Relaxed structures: BaP10

In BaP10, one Ba atom in 6 was replaced by Na or Cs. All runs used one cell of 66 atoms, in which the atoms and the lattice relaxed.

Na substituting for Ba in BaP10 (Cmc21), 1 in 6, relaxed in r2SCAN:
66
Lattice="9.7363 -6.4137 -0.0336 -9.7363 -6.4137 -0.0336 0 -0.0634 -12.1187" pbc="T T T"
P -3.187 -8.88 -11.173
P 3.245 -8.842 -11.216
P -0.058 -2.466 -11.14
P 1.615 -6.129 -9.883
P 4.876 -6.129 -9.883
P -8.12 -6.169 -9.836
P -4.862 -6.169 -9.836
P -1.625 -6.142 -9.832
P 8.116 -6.142 -9.832
P -6.491 -7.63 -9.435
P -3.229 -7.614 -9.396
P 0.01 -7.604 -9.446
P 3.245 -7.572 -9.433
P 6.481 -7.604 -9.446
P -0.017 -1.201 -9.362
P 1.647 -11.248 -8.058
P 1.585 -4.823 -8.051
P 4.906 -4.823 -8.051
P -1.657 -11.238 -8.045
P -4.892 -4.835 -8.025
P -1.588 -4.825 -8.011
P -6.491 -7.854 -7.287
P -0.003 -7.861 -7.3
P 6.494 -7.861 -7.3
P -6.491 -5.761 -6.815
P 0.014 -5.768 -6.823
P 6.477 -5.768 -6.823
P 3.245 -5.555 -6.764
P -0.002 -11.981 -6.75
P -3.244 -5.567 -6.716
Ba -3.252 -8.849 -6.089
Ba 3.245 -8.83 -6.113
Ba 0.007 -2.435 -6.056
P 0.013 -10.447 -5.168
P 3.245 -4.027 -5.176
P -3.258 -4.033 -5.134
P -1.636 -6.74 -3.788
P 1.618 -6.727 -3.8
P 4.873 -6.727 -3.8
P 8.127 -6.74 -3.788
P -8.116 -6.763 -3.748
P -4.865 -6.763 -3.748
P 0.008 -11.701 -3.376
P -6.491 -5.3 -3.352
P -0.016 -5.259 -3.399
P 3.245 -5.274 -3.389
P 6.507 -5.259 -3.399
P -3.254 -5.288 -3.342
P -1.588 -8.034 -1.953
P 1.597 -8.012 -1.96
P 4.894 -8.012 -1.96
P -4.895 -8.088 -1.926
P 1.649 -1.675 -1.892
P -1.657 -1.62 -1.919
P -0.013 -4.982 -1.261
P 6.504 -4.982 -1.261
P -6.491 -5.062 -1.206
P -0.003 -7.068 -0.761
P 6.494 -7.068 -0.761
P -6.491 -7.163 -0.717
P 3.245 -7.247 -0.678
P -3.242 -7.305 -0.649
P -0.004 -0.891 -0.616
Na 3.245 -4.26 -0.486
Ba 0.019 -10.44 -0.075
Ba -3.264 -4.026 -0.041

Na substituting for Ba in BaP10 (Cmc21), 1 in 6, relaxed in PBEsol:
66
Lattice="9.6296 -6.1779 -0.0168 -9.6296 -6.1779 -0.0168 0 -0.0313 -11.7324" pbc="T T T"
Ba 0.031 -10.049 -11.719
Ba -3.241 -3.871 -11.703
P -3.157 -8.682 -10.796
P 3.21 -8.608 -10.805
P -0.053 -2.505 -10.779
P -8.035 -5.962 -9.573
P -4.804 -5.962 -9.573
P -1.624 -5.917 -9.566
P 1.616 -5.881 -9.597
P 4.803 -5.881 -9.597
P 8.043 -5.917 -9.566
P -6.42 -7.44 -9.192
P 0.015 -7.382 -9.233
P 6.404 -7.382 -9.233
P -3.192 -7.383 -9.024
P 3.21 -7.311 -9.029
P -0.017 -1.205 -9.007
P -1.662 -10.777 -7.772
P 1.648 -10.78 -7.806
P -4.858 -4.602 -7.789
P -1.547 -4.6 -7.755
P 1.545 -4.591 -7.764
P 4.875 -4.591 -7.764
P -0.003 -7.7 -7.086
P 6.422 -7.7 -7.086
P -6.42 -7.657 -7.038
P 0.004 -11.494 -6.487
P -6.42 -5.565 -6.548
P 0.007 -5.622 -6.549
P 6.413 -5.622 -6.549
P -3.214 -5.316 -6.47
P 3.21 -5.306 -6.474
Ba -3.22 -8.533 -5.842
Ba 3.21 -8.526 -5.83
Ba 0.01 -2.355 -5.825
P 0.003 -9.904 -4.952
P -3.213 -3.726 -4.936
P 3.21 -3.714 -4.938
P -8.038 -6.472 -3.689
P -4.802 -6.472 -3.689
P -1.631 -6.463 -3.715
P 8.051 -6.463 -3.715
P 1.622 -6.435 -3.699
P 4.797 -6.435 -3.699
P -0.022 -4.969 -3.36
P 6.441 -4.969 -3.36
P -6.42 -5.006 -3.285
P 0.006 -11.2 -3.17
P -3.216 -5.022 -3.153
P 3.21 -4.994 -3.149
P -4.845 -7.852 -1.915
P -1.548 -7.772 -1.899
P 1.565 -7.729 -1.872
P 4.855 -7.729 -1.872
P 1.635 -1.674 -1.899
P -1.662 -1.594 -1.882
P -0.046 -4.654 -1.221
P 6.465 -4.654 -1.221
P -6.42 -4.813 -1.132
P -6.42 -6.925 -0.676
P -0.019 -6.728 -0.683
P 6.438 -6.728 -0.683
P -3.218 -7.077 -0.605
P 3.21 -6.968 -0.589
P 0.008 -0.899 -0.589
Na 3.21 -4.001 -0.137

Na substituting for Ba in BaP10 (Cmc21), 1 in 6, relaxed in HSE06:
66
Lattice="9.6901 -6.4554 -0.0331 -9.6901 -6.4554 -0.0331 0 -0.063 -12.077" pbc="T T T"
P -3.175 -8.889 -11.153
P 3.23 -8.87 -11.195
P -0.055 -2.434 -11.12
P -8.087 -6.207 -9.799
P -4.834 -6.207 -9.799
P -1.617 -6.191 -9.792
P 1.607 -6.193 -9.841
P 4.853 -6.193 -9.841
P 8.077 -6.191 -9.792
P -6.46 -7.668 -9.437
P -3.216 -7.651 -9.358
P 0.004 -7.66 -9.426
P 6.456 -7.66 -9.426
P 3.23 -7.628 -9.394
P -0.014 -1.195 -9.325
P -1.653 -11.363 -7.989
P 1.643 -11.371 -8
P -4.873 -4.916 -7.967
P -1.577 -4.908 -7.956
P 1.575 -4.913 -8
P 4.885 -4.913 -8
P -6.46 -7.944 -7.295
P -0.008 -7.948 -7.285
P 6.469 -7.948 -7.285
P -6.46 -5.866 -6.776
P 0.014 -5.864 -6.78
P 6.446 -5.864 -6.78
P -0.002 -12.117 -6.715
P -3.228 -5.662 -6.682
P 3.23 -5.657 -6.732
Ba -3.239 -8.934 -6.096
Ba 3.23 -8.921 -6.117
Ba 0.009 -2.479 -6.063
P 0.009 -10.555 -5.169
P 3.23 -4.1 -5.183
P -3.239 -4.1 -5.136
P -1.632 -6.777 -3.77
P 1.612 -6.766 -3.782
P 4.849 -6.766 -3.782
P 8.092 -6.777 -3.77
P -8.081 -6.794 -3.732
P -4.839 -6.794 -3.732
P 0.007 -11.782 -3.359
P -6.46 -5.33 -3.374
P -0.016 -5.299 -3.408
P 3.23 -5.319 -3.378
P 6.476 -5.299 -3.408
P -3.237 -5.327 -3.326
P -4.878 -8.078 -1.89
P -1.579 -8.033 -1.917
P 1.584 -8.014 -1.925
P 4.876 -8.014 -1.925
P -1.651 -1.577 -1.884
P 1.648 -1.623 -1.857
P -0.013 -4.98 -1.279
P 6.473 -4.98 -1.279
P -6.46 -5.041 -1.237
P 3.23 -7.244 -0.661
P -6.46 -7.122 -0.7
P -0.004 -7.053 -0.74
P 6.464 -7.053 -0.74
P -3.227 -7.288 -0.636
P -0.003 -0.832 -0.603
Na 3.23 -4.258 -0.536
Ba 0.01 -10.478 -0.101
Ba -3.24 -4.022 -0.068

Cs substituting for Ba in BaP10 (Cmc21), 1 in 6, relaxed in r2SCAN:
66
Lattice="9.7493 -6.5018 0.0051 -9.7493 -6.5018 0.0051 0 0.0095 -12.1422" pbc="T T T"
Cs 3.25 -3.961 -11.929
P 3.25 -8.991 -11.207
P -3.19 -8.847 -11.208
P -0.059 -2.346 -11.213
P 1.611 -6.318 -9.813
P 4.889 -6.318 -9.813
P -1.598 -6.185 -9.811
P 8.098 -6.185 -9.811
P -8.14 -6.144 -9.838
P -4.859 -6.144 -9.838
P -6.5 -7.599 -9.466
P 3.25 -7.762 -9.389
P -0.034 -7.722 -9.373
P 6.533 -7.722 -9.373
P -3.247 -7.618 -9.413
P -0.002 -1.116 -9.418
P -1.675 -11.382 -7.979
P 1.646 -11.359 -7.986
P 1.601 -4.959 -8.016
P 4.898 -4.959 -8.016
P -4.896 -4.857 -7.991
P -1.575 -4.881 -7.984
P -6.5 -7.904 -7.326
P -0.06 -7.94 -7.224
P 6.559 -7.94 -7.224
P -6.5 -5.819 -6.812
P 0.005 -5.836 -6.775
P 6.495 -5.836 -6.775
P -0.005 -12.118 -6.696
P 3.25 -5.685 -6.71
P -3.244 -5.617 -6.701
Ba -3.277 -8.927 -6.094
Ba 0.028 -2.425 -6.099
Ba 3.25 -8.951 -6.033
P 3.25 -4.129 -5.156
P -0.023 -10.577 -5.123
P -3.227 -4.075 -5.128
P -8.131 -6.771 -3.768
P -4.868 -6.771 -3.768
P -1.642 -6.821 -3.775
P 8.142 -6.821 -3.775
P 1.631 -6.795 -3.744
P 4.868 -6.795 -3.744
P -6.5 -5.294 -3.409
P -0.02 -5.342 -3.359
P 6.52 -5.342 -3.359
P -0.012 -11.833 -3.334
P -3.238 -5.331 -3.339
P 3.25 -5.325 -3.326
P -4.908 -8.081 -1.951
P 1.659 -1.579 -1.956
P -1.61 -8.117 -1.941
P 1.586 -8.106 -1.923
P 4.913 -8.106 -1.923
P -1.64 -1.616 -1.946
P -6.5 -5.029 -1.267
P -0.066 -5.079 -1.227
P 6.565 -5.079 -1.227
P -6.5 -7.111 -0.752
P -3.245 -7.336 -0.655
P -0.022 -7.165 -0.729
P 6.521 -7.165 -0.729
P -0.005 -0.834 -0.66
P 3.25 -7.42 -0.606
Ba 0 -10.556 -0.038
Ba -3.249 -4.054 -0.043

Cs substituting for Ba in BaP10 (Cmc21), 1 in 6, relaxed in PBEsol:
66
Lattice="9.6401 -6.2737 0.0028 -9.6401 -6.2737 0.0028 0 0.0053 -11.768" pbc="T T T"
Ba -0.004 -10.142 -11.74
Ba -3.209 -3.868 -11.743
Cs 3.213 -3.832 -11.577
P 3.213 -8.822 -10.837
P -3.152 -8.667 -10.828
P -0.061 -2.393 -10.831
P 1.6 -6.119 -9.576
P 4.826 -6.119 -9.576
P -1.592 -5.981 -9.566
P 8.019 -5.981 -9.566
P -8.063 -5.932 -9.582
P -4.791 -5.932 -9.582
P -6.427 -7.394 -9.261
P -0.04 -7.537 -9.171
P 6.466 -7.537 -9.171
P 3.213 -7.543 -9.036
P -3.213 -7.398 -9.047
P -0.001 -1.124 -9.049
P 1.561 -4.751 -7.79
P 4.865 -4.751 -7.79
P -1.674 -10.944 -7.745
P 1.649 -10.922 -7.737
P -1.539 -4.671 -7.747
P -4.862 -4.649 -7.74
P -6.427 -7.758 -7.124
P -0.072 -7.786 -7.02
P 6.499 -7.786 -7.02
P -6.427 -5.685 -6.56
P -0.009 -11.673 -6.458
P 0.006 -5.69 -6.534
P 6.421 -5.69 -6.534
P 3.213 -5.463 -6.487
P -3.205 -5.399 -6.461
Ba -3.248 -8.656 -5.852
Ba 0.035 -2.382 -5.855
Ba 3.213 -8.661 -5.81
P 3.213 -3.854 -4.978
P -0.029 -10.074 -4.931
P -3.184 -3.8 -4.934
P -1.638 -6.57 -3.715
P 8.065 -6.57 -3.715
P -8.053 -6.517 -3.701
P -4.801 -6.517 -3.701
P 1.621 -6.537 -3.687
P 4.805 -6.537 -3.687
P -6.427 -5.031 -3.38
P -0.025 -5.074 -3.341
P 6.452 -5.074 -3.341
P -0.015 -11.368 -3.152
P -3.198 -5.094 -3.155
P 3.213 -5.085 -3.159
P -1.575 -7.873 -1.892
P 1.546 -7.862 -1.881
P 4.881 -7.862 -1.881
P -4.872 -7.841 -1.902
P -1.639 -1.599 -1.895
P 1.658 -1.567 -1.905
P -0.08 -4.782 -1.205
P 6.507 -4.782 -1.205
P -6.427 -4.735 -1.234
P -0.022 -6.862 -0.67
P 6.448 -6.862 -0.67
P -6.427 -6.813 -0.693
P 3.213 -7.194 -0.564
P -3.21 -7.1 -0.607
P -0.003 -0.826 -0.61

Cs substituting for Ba in BaP10 (Cmc21), 1 in 6, relaxed in HSE06:
66
Lattice="9.7017 -6.5452 0.0073 -9.7017 -6.5452 0.0073 0 0.0137 -12.094" pbc="T T T"
Cs 3.234 -3.955 -11.886
P 3.234 -9.01 -11.178
P -3.173 -8.856 -11.183
P -0.061 -2.311 -11.19
P 1.609 -6.368 -9.765
P 4.859 -6.368 -9.765
P -8.104 -6.184 -9.795
P -4.832 -6.184 -9.795
P -1.589 -6.229 -9.767
P 8.057 -6.229 -9.767
P -0.037 -7.769 -9.357
P 6.504 -7.769 -9.357
P -3.231 -7.652 -9.372
P -6.468 -7.636 -9.447
P -0.003 -1.106 -9.379
P 3.234 -7.811 -9.343
P -1.674 -11.507 -7.915
P 1.64 -11.476 -7.928
P -1.56 -4.961 -7.922
P 1.591 -5.048 -7.949
P 4.877 -5.048 -7.949
P -4.874 -4.931 -7.935
P -6.468 -7.975 -7.314
P -0.063 -8.029 -7.215
P 6.531 -8.029 -7.215
P -6.468 -5.901 -6.768
P -0.004 -12.25 -6.657
P 0.002 -5.938 -6.725
P 6.466 -5.938 -6.725
P 3.234 -5.787 -6.665
P -3.23 -5.705 -6.665
Ba -3.262 -9.002 -6.099
Ba 0.028 -2.457 -6.106
Ba 3.234 -9.04 -6.022
P 3.234 -4.202 -5.151
P -0.024 -10.685 -5.117
P -3.21 -4.139 -5.124
P -1.638 -6.858 -3.757
P 8.106 -6.858 -3.757
P -8.093 -6.804 -3.751
P -4.843 -6.804 -3.751
P 1.627 -6.831 -3.721
P 4.84 -6.831 -3.721
P -0.022 -5.383 -3.366
P 6.49 -5.383 -3.366
P -6.468 -5.332 -3.41
P -0.013 -11.918 -3.314
P -3.221 -5.373 -3.321
P 3.234 -5.367 -3.302
P -4.885 -8.088 -1.923
P -1.6 -8.122 -1.909
P 1.576 -8.107 -1.885
P 4.892 -8.107 -1.885
P -1.634 -1.577 -1.916
P 1.651 -1.543 -1.93
P -6.468 -5.04 -1.273
P -0.073 -5.08 -1.24
P 6.54 -5.08 -1.24
P -0.026 -7.155 -0.709
P 6.493 -7.155 -0.709
P -6.468 -7.115 -0.736
P -0.004 -0.78 -0.654
P 3.234 -7.412 -0.584
P -3.23 -7.325 -0.647
Ba 0.009 -10.598 -0.065
Ba -3.243 -4.053 -0.073
